Orthorhombic CsH2I from first principles

CsH2I was derived from NaH2I (P21/m) by replacing Na by Cs.

How was it computed?
Our DFT code relaxed the cell in r2SCAN+D3(BJ), with our DFT code's soft PAW datasets, plane waves to 500 eV, Gaussian smearing of 0.02 eV. A copy was also relaxed with the hybrid HSE06+D3 (VASP) and rVV10 (our DFT code).

Computing times, on virtual CPUs of a shared AMD EPYC server
Method | k-points | One run
r2SCAN+D3(BJ) (our DFT code) | 5×5×3 | 42 s on 1 CPU
r2SCAN+D3(BJ) (GPAW) | 5×5×3 | not given
rVV10 (our DFT code) | 5×5×3 | 22 s on 1 CPU
r2SCAN+D4 (our DFT code) | 5×5×3 | 71 s on 1 CPU
SCAN+rVV10 (VASP) | 5×5×3 | not given
HSE06+D3 (VASP) | 3×3×2 | not given
DD-r2SCANH (VASP) | 3×3×2 | not given
One run is the wall time to compute the 8-atom cell from scratch, at fixed geometry with those k-points, plus any analysis of its bands, orbitals and charges, which differs between methods. One run of DD-r2SCANH (VASP) leaves out the run for its permittivity. Semilocal runs correct the energies, forces and stresses of HSE06+D3 (VASP) for a coarse k-mesh, and a single run's time leaves them out.

An atom moved by 1.1 Å as the cell relaxed, so its bonds may not be those that it was built with. The cell's proportions changed by 87% as it relaxed. Spin-orbit coupling is left out of the properties listed below, though the crystal holds I. The formation energy's elemental references include the I2 molecule. HSE06+D3 (VASP): In tests on layered crystals, this functional mostly had a layer's own lattice within 1%, but put the layers 2 to 3% too far apart. The HSE06+D3 k-mesh is coarse, which can put its gap about 0.05 eV off.

Where are the atoms?
The crystal is orthorhombic, Pmmn (No. 59, origin choice 1), with a = 5.448 Å, b = 5.632 Å, c = 7.986 Å. Its sites are H 4e (0, 0.066, 0.033); Cs 2b (1/2, 0, 0.252); I 2b (0, 1/2, 0.272).

What does the calculation predict?
Method | Band gap (eV) | Formation energy (eV/atom) | Volume per atom (Å³) | Harmonic-mean electron mass (m_e)
r2SCAN+D3(BJ) | 4.83 | −0.977 | 30.63 | 1.140
HSE06+D3 | 5.52 | n/a | 31.85 | n/a
rVV10 | 4.09 | −0.923 | 29.78 | n/a

In r2SCAN+D3(BJ) the gap is nearly direct; the valence edge is mainly I p; the conduction edge is mainly Cs d and H s. Local-orbital PBEsol+D3(BJ) in the program SIESTA disagrees on the harmonic-mean electron mass, giving 0.715 m_e. The hybrid DD-r2SCANH in the program VASP disagrees on the band gap, giving 7.12 eV.

What is known of its stability?
At 0 K, r2SCAN+D3(BJ) finds it unstable, with imaginary vibration at the zone centre (down to 187i cm⁻¹).